Relaxed structures: GeO2

In GeO2, a fraction x of the O atoms was replaced by S. Every composition used one cell of 12 atoms with 8 of these sites, and the atoms and the lattice relaxed.

Ge2SO3 (P21), relaxed in PBEsol (our DFT code) (doubtful: two programs disagree under PBEsol):
{"group": "P2_1", "cell": {"a": 5.021, "b": 7.355, "c": 5.602, "beta": 90.88}, "sites": [["Ge", "2a", 0.1759, 0.4928, 0.2093], ["Ge", "2a", 0.3217, 0.2411, 0.6544], ["O", "2a", 0.1652, 0.0372, 0.7366], ["O", "2a", 0.2626, 0.2862, 0.3463], ["O", "2a", 0.3357, 0.6879, 0.3275], ["S", "2a", 0.2309, 0.5048, 0.8208]]}

Ge2SO3 (P21), relaxed in r2SCAN+rVV10 (our DFT code):
{"group": "P2_1", "cell": {"a": 4.952, "b": 7.199, "c": 5.605, "beta": 90.78}, "sites": [["Ge", "2a", 0.1685, 0.4912, 0.2083], ["Ge", "2a", 0.3296, 0.2417, 0.6536], ["O", "2a", 0.1757, 0.0332, 0.7369], ["O", "2a", 0.2658, 0.2857, 0.3486], ["O", "2a", 0.3247, 0.6912, 0.3265], ["S", "2a", 0.2277, 0.507, 0.8229]]}

Ge2SO3 (P21), relaxed in HSE06 (our DFT code):
{"group": "P2_1", "cell": {"a": 5.124, "b": 7.414, "c": 5.665, "beta": 90.68}, "sites": [["Ge", "2a", 0.1842, 0.4934, 0.2141], ["Ge", "2a", 0.3142, 0.2398, 0.6573], ["O", "2a", 0.144, 0.045, 0.7314], ["O", "2a", 0.2614, 0.2925, 0.3572], ["O", "2a", 0.3564, 0.6807, 0.3217], ["S", "2a", 0.2323, 0.4987, 0.83]]}

Ge2SO3 (P21), relaxed in LDA (CP2K):
{"group": "P2_1", "cell": {"a": 4.91, "b": 7.128, "c": 5.506, "beta": 91.13}, "sites": [["Ge", "2a", 0.1702, 0.4914, 0.2051], ["Ge", "2a", 0.3272, 0.2413, 0.6522], ["O", "2a", 0.1735, 0.0348, 0.7422], ["O", "2a", 0.263, 0.2833, 0.3432], ["O", "2a", 0.3274, 0.6893, 0.3292], ["S", "2a", 0.2318, 0.5099, 0.8173]]}

Ge4S5O3 (P1), relaxed in PBEsol (our DFT code) (doubtful: two programs disagree under PBEsol):
12
Lattice="5.7018 0.1443 0.1815 0.1428 5.6407 -0.0127 0.2616 -0.0195 7.6328" pbc="T T T"
Ge 0.97 0.921 0.057
O 1.505 4.844 0.407
Ge 1.954 4.053 1.926
S 1.526 1.869 1.987
S 4.187 4.084 2.085
O 1.124 4.701 3.347
Ge 5.08 4.891 3.933
O 4.711 0.995 4.248
S 1.91 1.49 5.675
Ge 4.13 1.791 5.722
S 4.708 3.93 5.888
S 4.701 1.034 7.718

Ge4S5O3 (P1), relaxed in WC (GPAW):
12
Lattice="5.7013 0.1428 0.1793 0.1415 5.6427 -0.0167 0.2576 -0.0248 7.6735" pbc="T T T"
Ge 0.967 0.916 0.061
O 1.495 4.824 0.396
Ge 1.959 4.043 1.932
S 1.528 1.855 2
S 4.199 4.096 2.077
O 1.141 4.699 3.374
Ge 5.079 4.889 3.946
O 4.708 1.005 4.259
S 1.896 1.487 5.713
Ge 4.121 1.79 5.754
S 4.692 3.939 5.909
S 4.688 1.033 7.758

Ge4S5O3 (P1), relaxed in r2SCAN+rVV10 (our DFT code):
12
Lattice="5.7006 0.1659 0.1706 0.1639 5.6393 -0.0034 0.2509 -0.0059 7.498" pbc="T T T"
Ge 0.974 0.92 0.048
O 1.531 4.854 0.401
Ge 1.974 4.046 1.9
S 1.541 1.872 1.965
S 4.194 4.062 2.064
O 1.13 4.693 3.299
Ge 5.097 4.928 3.866
O 4.709 1.022 4.16
S 1.909 1.521 5.542
Ge 4.117 1.835 5.607
S 4.688 3.963 5.801
S 4.705 1.083 7.591

Ge4S5O3 (P1), relaxed in HSE06 (our DFT code):
12
Lattice="5.7818 0.1137 0.1834 0.113 5.7036 -0.0121 0.2623 -0.02 7.8102" pbc="T T T"
Ge 1.011 0.948 0.062
O 1.506 4.966 0.487
S 1.523 1.945 1.97
Ge 1.908 4.13 1.976
S 4.13 4.188 2.17
O 1.023 4.729 3.363
Ge 5.093 4.891 4.013
O 4.761 0.898 4.419
S 2.005 1.46 5.865
Ge 4.221 1.735 5.863
S 4.794 3.873 5.943
S 4.836 1.031 7.853

Ge4S5O3 (P1), relaxed in LDA (CP2K):
12
Lattice="5.6286 0.1699 0.1736 0.1677 5.5637 0.0055 0.2582 0.0059 7.2788" pbc="T T T"
Ge 0.941 0.919 0.035
O 1.543 4.793 0.356
Ge 1.978 3.996 1.843
S 1.508 1.851 1.941
S 4.181 3.929 2.019
O 1.152 4.662 3.225
Ge 5.055 4.876 3.781
O 4.647 1.035 4.014
S 1.86 1.565 5.337
Ge 4.049 1.843 5.447
S 4.665 3.932 5.712
S 4.62 1.034 7.397

Ge4S7O (P1), relaxed in r2SCAN+rVV10 (our DFT code):
12
Lattice="5.8066 0.0909 0.0228 0.0897 5.7991 -0.1223 0.0319 -0.1825 7.941" pbc="T T T"
S 1.625 1.756 1.94
Ge 2.043 3.95 1.877
S 4.27 4.251 1.934
S 1.363 4.765 3.804
Ge 4.931 4.887 3.923
O 4.463 0.806 4.396
Ge 3.914 1.7 5.812
S 4.335 3.892 5.801
S 1.668 1.611 5.931
S 4.572 1.093 7.829
S 1.428 4.425 7.817
Ge 1.006 0.834 7.896

Ge4S7O (P1), relaxed in HSE06 (our DFT code):
12
Lattice="5.901 0.0656 0.026 0.065 5.8568 -0.1553 0.0373 -0.224 8.2166" pbc="T T T"
S 1.404 4.685 -0.098
S 1.654 1.81 1.916
Ge 2.003 4.019 1.916
S 4.226 4.348 2.029
S 1.278 4.809 3.837
Ge 4.943 4.848 4.039
O 4.526 0.688 4.636
S 4.411 3.817 5.92
Ge 4.022 1.618 6.035
S 1.778 1.541 6.193
S 4.729 1.077 8.054
Ge 1.064 0.817 8.155

Ge4S7O (P1), relaxed in LDA (CP2K):
12
Lattice="5.7151 0.097 0.0282 0.0954 5.7286 -0.115 0.0398 -0.1774 7.6383" pbc="T T T"
Ge 2.055 3.882 1.796
S 4.271 4.146 1.811
S 1.598 1.721 1.941
S 1.402 4.776 3.68
Ge 4.891 4.842 3.772
O 4.384 0.82 4.187
Ge 3.834 1.701 5.592
S 4.291 3.867 5.641
S 1.599 1.665 5.689
S 1.417 4.357 7.458
Ge 0.968 0.81 7.617
S 4.451 1.037 7.583

GeS2 (P41212), relaxed in r2SCAN (our DFT code):
{"group": "P4_12_12", "cell": {"a": 5.914, "c": 8.22}, "sites": [["Ge", "4a", 0.1689, 0.1689, 0], ["S", "8b", 0.2092, 0.7857, 0.4897]]}

GeS2 (P41212), relaxed in r2SCAN+rVV10 (our DFT code):
{"group": "P4_12_12", "cell": {"a": 5.863, "c": 8.057}, "sites": [["Ge", "4a", 0.165, 0.165, 0], ["S", "8b", 0.2126, 0.7843, 0.006]]}

GeS2 (P41212), relaxed in mBEEF (VASP):
{"group": "P4_12_12", "cell": {"a": 6.022, "c": 8.299}, "sites": [["Ge", "4a", 0.1758, 0.1758, 0], ["S", "8b", 0.1947, 0.7838, 0.4845]]}

GeS2 (P41212), relaxed in LDA (CP2K):
{"group": "P4_12_12", "cell": {"a": 5.769, "c": 7.75}, "sites": [["Ge", "4a", 0.1593, 0.1593, 0], ["S", "8b", 0.2066, 0.7751, 0.9999]]}
